Relaxed structures: Hf2Zr3C5

In Hf2Zr3C5, one C atom in 15 (next to 4 Hf and 2 Zr) was replaced by B, N or O. All runs used one cell of 30 atoms, in which the atoms and the lattice relaxed.

Hf2Zr3C5 (C2/m), relaxed in HSE06:
{"group": "C2/m", "cell": {"a": 10.955, "b": 3.303, "c": 8.09, "beta": 119.5}, "sites": [["C", "2a", 0, 0, 0], ["C", "4i", 0.0994, 0.5, 0.3987], ["C", "4i", 0.1998, 0, 0.8021], ["Hf", "4i", 0.0999, 0.5, 0.9005], ["Zr", "2c", 0, 0, 0.5], ["Zr", "4i", 0.2002, 0, 0.2994]]}

B substituting for C (next to 4 Hf and 2 Zr) in Hf2Zr3C5 (C2/m), 1 in 15, relaxed in r2SCAN:
{"group": "C2/m", "cell": {"a": 11.009, "b": 9.954, "c": 8.132, "beta": 119.51}, "sites": [["B", "2a", 0, 0, 0], ["C", "4g", 0, 0.3345, 0], ["C", "4i", 0.0998, 0.5, 0.3992], ["C", "4i", 0.2007, 0, 0.8028], ["C", "8j", 0.0992, 0.1669, 0.3988], ["C", "8j", 0.1988, 0.3326, 0.8028], ["Hf", "4i", 0.1006, 0.5, 0.9021], ["Hf", "8j", 0.1012, 0.1694, 0.8982], ["Zr", "2c", 0, 0, 0.5], ["Zr", "4h", 0, 0.3331, 0.5], ["Zr", "4i", 0.2033, 0, 0.3048], ["Zr", "8j", 0.1998, 0.3331, 0.2987]]}

B substituting for C (next to 4 Hf and 2 Zr) in Hf2Zr3C5 (C2/m), 1 in 15, relaxed in PBEsol:
{"group": "C2/m", "cell": {"a": 10.916, "b": 9.871, "c": 8.062, "beta": 119.51}, "sites": [["B", "2a", 0, 0, 0], ["C", "4g", 0, 0.3342, 0], ["C", "4i", 0.0998, 0.5, 0.3992], ["C", "4i", 0.2004, 0, 0.8026], ["C", "8j", 0.0993, 0.1669, 0.3989], ["C", "8j", 0.1989, 0.3328, 0.8026], ["Hf", "4i", 0.1005, 0.5, 0.9018], ["Hf", "8j", 0.1012, 0.1696, 0.898], ["Zr", "2c", 0, 0, 0.5], ["Zr", "4h", 0, 0.3331, 0.5], ["Zr", "4i", 0.2036, 0, 0.3053], ["Zr", "8j", 0.1999, 0.3331, 0.2989]]}

B substituting for C (next to 4 Hf and 2 Zr) in Hf2Zr3C5 (C2/m), 1 in 15, relaxed in HSE06:
{"group": "C2/m", "cell": {"a": 10.981, "b": 9.928, "c": 8.111, "beta": 119.52}, "sites": [["B", "2a", 0, 0, 0], ["C", "4g", 0, 0.3345, 0], ["C", "4i", 0.1002, 0.5, 0.4], ["C", "4i", 0.2008, 0, 0.8017], ["C", "8j", 0.0995, 0.1669, 0.3995], ["C", "8j", 0.1988, 0.3326, 0.8018], ["Hf", "4i", 0.1006, 0.5, 0.902], ["Hf", "8j", 0.1011, 0.1695, 0.8978], ["Zr", "2c", 0, 0, 0.5], ["Zr", "4h", 0, 0.333, 0.5], ["Zr", "4i", 0.2035, 0, 0.3055], ["Zr", "8j", 0.1999, 0.3331, 0.299]]}

N substituting for C (next to 4 Hf and 2 Zr) in Hf2Zr3C5 (C2/m), 1 in 15, relaxed in r2SCAN:
{"group": "C2/m", "cell": {"a": 10.967, "b": 9.92, "c": 8.101, "beta": 119.53}, "sites": [["C", "4g", 0, 0.3323, 0], ["C", "4i", 0.1002, 0.5, 0.3998], ["C", "4i", 0.1992, 0, 0.8044], ["C", "8j", 0.0983, 0.1664, 0.3961], ["C", "8j", 0.2001, 0.3334, 0.8037], ["Hf", "4i", 0.1004, 0.5, 0.9008], ["Hf", "8j", 0.1002, 0.1669, 0.9001], ["N", "2a", 0, 0, 0], ["Zr", "2c", 0, 0, 0.5], ["Zr", "4h", 0, 0.3335, 0.5], ["Zr", "4i", 0.2007, 0, 0.3001], ["Zr", "8j", 0.1997, 0.3332, 0.2989]]}

N substituting for C (next to 4 Hf and 2 Zr) in Hf2Zr3C5 (C2/m), 1 in 15, relaxed in PBEsol:
{"group": "C2/m", "cell": {"a": 10.878, "b": 9.84, "c": 8.036, "beta": 119.53}, "sites": [["C", "4g", 0, 0.3324, 0], ["C", "4i", 0.1001, 0.5, 0.3996], ["C", "4i", 0.1992, 0, 0.8038], ["C", "8j", 0.0986, 0.1664, 0.3966], ["C", "8j", 0.2001, 0.3334, 0.8033], ["Hf", "4i", 0.1001, 0.5, 0.9006], ["Hf", "8j", 0.1, 0.1667, 0.9003], ["N", "2a", 0, 0, 0], ["Zr", "2c", 0, 0, 0.5], ["Zr", "4h", 0, 0.3336, 0.5], ["Zr", "4i", 0.2005, 0, 0.2996], ["Zr", "8j", 0.2, 0.3332, 0.2992]]}

N substituting for C (next to 4 Hf and 2 Zr) in Hf2Zr3C5 (C2/m), 1 in 15, relaxed in HSE06:
{"group": "C2/m", "cell": {"a": 10.938, "b": 9.893, "c": 8.078, "beta": 119.51}, "sites": [["C", "4g", 0, 0.3323, 0], ["C", "4i", 0.1007, 0.5, 0.4006], ["C", "4i", 0.1993, 0, 0.8035], ["C", "8j", 0.0987, 0.1664, 0.3967], ["C", "8j", 0.2002, 0.3334, 0.8026], ["Hf", "4i", 0.1004, 0.5, 0.9007], ["Hf", "8j", 0.1, 0.1669, 0.8999], ["N", "2a", 0, 0, 0], ["Zr", "2c", 0, 0, 0.5], ["Zr", "4h", 0, 0.3335, 0.5], ["Zr", "4i", 0.201, 0, 0.3008], ["Zr", "8j", 0.1997, 0.3331, 0.2991]]}

O substituting for C (next to 4 Hf and 2 Zr) in Hf2Zr3C5 (C2/m), 1 in 15, relaxed in r2SCAN:
{"group": "C2/m", "cell": {"a": 10.976, "b": 9.927, "c": 8.102, "beta": 119.5}, "sites": [["C", "4g", 0, 0.3318, 0], ["C", "4i", 0.1018, 0.5, 0.4022], ["C", "4i", 0.1988, 0, 0.8058], ["C", "8j", 0.0977, 0.1661, 0.3942], ["C", "8j", 0.2001, 0.3329, 0.8042], ["Hf", "4i", 0.1011, 0.5, 0.9017], ["Hf", "8j", 0.1018, 0.1701, 0.8969], ["O", "2a", 0, 0, 0], ["Zr", "2c", 0, 0, 0.5], ["Zr", "4h", 0, 0.3335, 0.5], ["Zr", "4i", 0.2044, 0, 0.3068], ["Zr", "8j", 0.1987, 0.3327, 0.2982]]}

O substituting for C (next to 4 Hf and 2 Zr) in Hf2Zr3C5 (C2/m), 1 in 15, relaxed in PBEsol:
{"group": "C2/m", "cell": {"a": 10.888, "b": 9.847, "c": 8.036, "beta": 119.49}, "sites": [["C", "4g", 0, 0.3319, 0], ["C", "4i", 0.1014, 0.5, 0.4017], ["C", "4i", 0.1989, 0, 0.805], ["C", "8j", 0.098, 0.1662, 0.395], ["C", "8j", 0.2001, 0.3331, 0.8038], ["Hf", "4i", 0.1007, 0.5, 0.9012], ["Hf", "8j", 0.1015, 0.1696, 0.8974], ["O", "2a", 0, 0, 0], ["Zr", "2c", 0, 0, 0.5], ["Zr", "4h", 0, 0.3337, 0.5], ["Zr", "4i", 0.2041, 0, 0.3059], ["Zr", "8j", 0.1991, 0.3328, 0.2986]]}

O substituting for C (next to 4 Hf and 2 Zr) in Hf2Zr3C5 (C2/m), 1 in 15, relaxed in HSE06:
{"group": "C2/m", "cell": {"a": 10.945, "b": 9.899, "c": 8.08, "beta": 119.49}, "sites": [["C", "4g", 0, 0.3318, 0], ["C", "4i", 0.1021, 0.5, 0.4027], ["C", "4i", 0.1988, 0, 0.8048], ["C", "8j", 0.0981, 0.1661, 0.3949], ["C", "8j", 0.2002, 0.333, 0.8031], ["Hf", "4i", 0.1011, 0.5, 0.9017], ["Hf", "8j", 0.1016, 0.1699, 0.8967], ["O", "2a", 0, 0, 0], ["Zr", "2c", 0, 0, 0.5], ["Zr", "4h", 0, 0.3335, 0.5], ["Zr", "4i", 0.2048, 0, 0.3077], ["Zr", "8j", 0.1987, 0.3327, 0.2984]]}
